Relaxed structures: La2Pd2Pb

In La2Pd2Pb, one Pd atom in 12 was replaced by Ni, Pt or Au. All runs used one cell of 30 atoms, in which the atoms and the lattice relaxed.

La2Pd2Pb (P4/mbm), relaxed in HSE06:
{"group": "P4/mbm", "cell": {"a": 8.045, "c": 3.912}, "sites": [["La", "4g", 0.1793, 0.6793, 0], ["Pb", "2b", 0, 0, 0.5], ["Pd", "4h", 0.123, 0.377, 0.5]]}

Ni substituting for Pd in La2Pd2Pb (P4/mbm), 1 in 12, relaxed in r2SCAN:
{"group": "Amm2", "cell": {"a": 11.737, "b": 11.355, "c": 11.312}, "sites": [["La", "2b", 0.5, 0, 0.3228], ["La", "2b", 0.5, 0, 0.6787], ["La", "4c", 0.1631, 0, 0.6837], ["La", "4c", 0.1656, 0, 0.3207], ["La", "4e", 0.5, 0.1797, 0.9998], ["La", "8f", 0.165, 0.1772, 0.9981], ["Ni", "2a", 0, 0, 0.8764], ["Pb", "4d", 0, 0.2474, 0.7517], ["Pb", "8f", 0.3328, 0.2496, 0.2493], ["Pd", "2a", 0, 0, 0.1121], ["Pd", "4c", 0.3338, 0, 0.1247], ["Pd", "4c", 0.3342, 0, 0.8778], ["Pd", "4d", 0, 0.1231, 0.4989], ["Pd", "8f", 0.3314, 0.1232, 0.5015]]}

Ni substituting for Pd in La2Pd2Pb (P4/mbm), 1 in 12, relaxed in PBEsol:
{"group": "Amm2", "cell": {"a": 11.622, "b": 11.186, "c": 11.143}, "sites": [["La", "2b", 0.5, 0, 0.3242], ["La", "2b", 0.5, 0, 0.6766], ["La", "4c", 0.1631, 0, 0.6825], ["La", "4c", 0.1656, 0, 0.3221], ["La", "4e", 0.5, 0.1782, 0.9999], ["La", "8f", 0.1649, 0.1755, 0.998], ["Ni", "2a", 0, 0, 0.8759], ["Pb", "4d", 0, 0.248, 0.7512], ["Pb", "8f", 0.3329, 0.2497, 0.2494], ["Pd", "2a", 0, 0, 0.1158], ["Pd", "4c", 0.3337, 0, 0.1256], ["Pd", "4c", 0.3344, 0, 0.876], ["Pd", "4d", 0, 0.1245, 0.4996], ["Pd", "8f", 0.3309, 0.1246, 0.5011]]}

Ni substituting for Pd in La2Pd2Pb (P4/mbm), 1 in 12, relaxed in HSE06:
{"group": "Amm2", "cell": {"a": 11.723, "b": 11.362, "c": 11.32}, "sites": [["La", "2b", 0.5, 0, 0.3221], ["La", "2b", 0.5, 0, 0.6787], ["La", "4c", 0.163, 0, 0.6842], ["La", "4c", 0.1657, 0, 0.3207], ["La", "4e", 0.5, 0.1802, 0.0001], ["La", "8f", 0.1649, 0.1774, 0.998], ["Ni", "2a", 0, 0, 0.876], ["Pb", "4d", 0, 0.248, 0.7515], ["Pb", "8f", 0.3328, 0.2497, 0.2494], ["Pd", "2a", 0, 0, 0.1133], ["Pd", "4c", 0.3336, 0, 0.1243], ["Pd", "4c", 0.3344, 0, 0.8775], ["Pd", "4d", 0, 0.1232, 0.4989], ["Pd", "8f", 0.3313, 0.1231, 0.5014]]}

Pt substituting for Pd in La2Pd2Pb (P4/mbm), 1 in 12, relaxed in r2SCAN:
{"group": "Amm2", "cell": {"a": 11.739, "b": 11.377, "c": 11.373}, "sites": [["La", "2b", 0.5, 0, 0.3203], ["La", "2b", 0.5, 0, 0.6781], ["La", "4c", 0.1645, 0, 0.6815], ["La", "4c", 0.1677, 0, 0.323], ["La", "4e", 0.5, 0.1793, 0.999], ["La", "8f", 0.1656, 0.1776, 0.9969], ["Pb", "4d", 0, 0.2456, 0.2464], ["Pb", "8f", 0.3329, 0.2496, 0.2486], ["Pd", "2a", 0, 0, 0.1308], ["Pd", "4c", 0.3334, 0, 0.1229], ["Pd", "4c", 0.3347, 0, 0.8768], ["Pd", "4d", 0, 0.123, 0.5022], ["Pd", "8f", 0.3332, 0.1231, 0.5004], ["Pt", "2a", 0, 0, 0.8837]]}

Pt substituting for Pd in La2Pd2Pb (P4/mbm), 1 in 12, relaxed in PBEsol:
{"group": "Amm2", "cell": {"a": 11.627, "b": 11.209, "c": 11.204}, "sites": [["La", "2b", 0.5, 0, 0.3221], ["La", "2b", 0.5, 0, 0.6766], ["La", "4c", 0.165, 0, 0.6796], ["La", "4c", 0.1676, 0, 0.3239], ["La", "4e", 0.5, 0.1775, 0.9994], ["La", "8f", 0.1657, 0.1764, 0.9977], ["Pb", "4d", 0, 0.2466, 0.2475], ["Pb", "8f", 0.3334, 0.2498, 0.2491], ["Pd", "2a", 0, 0, 0.1303], ["Pd", "4c", 0.3333, 0, 0.1243], ["Pd", "4c", 0.3345, 0, 0.8753], ["Pd", "4d", 0, 0.1244, 0.5012], ["Pd", "8f", 0.3331, 0.1246, 0.5002], ["Pt", "2a", 0, 0, 0.8808]]}

Pt substituting for Pd in La2Pd2Pb (P4/mbm), 1 in 12, relaxed in HSE06:
{"group": "Amm2", "cell": {"a": 11.728, "b": 11.381, "c": 11.379}, "sites": [["La", "2b", 0.5, 0, 0.3202], ["La", "2b", 0.5, 0, 0.6786], ["La", "4c", 0.1645, 0, 0.6816], ["La", "4c", 0.1674, 0, 0.3225], ["La", "4e", 0.5, 0.1797, 0.9992], ["La", "8f", 0.1654, 0.1777, 0.9971], ["Pb", "4d", 0, 0.2465, 0.2469], ["Pb", "8f", 0.3329, 0.2497, 0.249], ["Pd", "2a", 0, 0, 0.1297], ["Pd", "4c", 0.3335, 0, 0.123], ["Pd", "4c", 0.3345, 0, 0.8767], ["Pd", "4d", 0, 0.123, 0.502], ["Pd", "8f", 0.3332, 0.1232, 0.5001], ["Pt", "2a", 0, 0, 0.8832]]}

Au substituting for Pd in La2Pd2Pb (P4/mbm), 1 in 12, relaxed in r2SCAN:
{"group": "Amm2", "cell": {"a": 11.746, "b": 11.397, "c": 11.416}, "sites": [["Au", "2a", 0, 0, 0.8847], ["La", "2b", 0.5, 0, 0.3192], ["La", "2b", 0.5, 0, 0.68], ["La", "4c", 0.1679, 0, 0.3212], ["La", "4c", 0.1685, 0, 0.6758], ["La", "4e", 0.5, 0.178, 0.9997], ["La", "8f", 0.1691, 0.1818, 0.001], ["Pb", "4d", 0, 0.2459, 0.2469], ["Pb", "8f", 0.3346, 0.2496, 0.7502], ["Pd", "2a", 0, 0, 0.1284], ["Pd", "4c", 0.3313, 0, 0.8761], ["Pd", "4c", 0.3327, 0, 0.1218], ["Pd", "4d", 0, 0.1228, 0.5014], ["Pd", "8f", 0.3351, 0.1227, 0.4993]]}

Au substituting for Pd in La2Pd2Pb (P4/mbm), 1 in 12, relaxed in PBEsol:
{"group": "Amm2", "cell": {"a": 11.632, "b": 11.227, "c": 11.248}, "sites": [["Au", "2a", 0, 0, 0.8821], ["La", "2b", 0.5, 0, 0.3208], ["La", "2b", 0.5, 0, 0.6786], ["La", "4c", 0.1679, 0, 0.3226], ["La", "4c", 0.1686, 0, 0.674], ["La", "4e", 0.5, 0.1762, 0.9999], ["La", "8f", 0.1689, 0.1802, 0.0014], ["Pb", "4d", 0, 0.2466, 0.2477], ["Pb", "8f", 0.3345, 0.2495, 0.7504], ["Pd", "2a", 0, 0, 0.1284], ["Pd", "4c", 0.3312, 0, 0.8748], ["Pd", "4c", 0.3326, 0, 0.1233], ["Pd", "4d", 0, 0.1242, 0.5006], ["Pd", "8f", 0.3354, 0.1241, 0.4993]]}

Au substituting for Pd in La2Pd2Pb (P4/mbm), 1 in 12, relaxed in HSE06:
{"group": "Amm2", "cell": {"a": 11.753, "b": 11.395, "c": 11.417}, "sites": [["Au", "2a", 0, 0, 0.8845], ["La", "2b", 0.5, 0, 0.3192], ["La", "2b", 0.5, 0, 0.6804], ["La", "4c", 0.1677, 0, 0.321], ["La", "4c", 0.1685, 0, 0.6755], ["La", "4e", 0.5, 0.178, 0.9996], ["La", "8f", 0.1691, 0.1818, 0.0012], ["Pb", "4d", 0, 0.2465, 0.2469], ["Pb", "8f", 0.3346, 0.2496, 0.7502], ["Pd", "2a", 0, 0, 0.128], ["Pd", "4c", 0.3311, 0, 0.876], ["Pd", "4c", 0.3328, 0, 0.1222], ["Pd", "4d", 0, 0.1231, 0.5015], ["Pd", "8f", 0.3352, 0.1229, 0.4992]]}
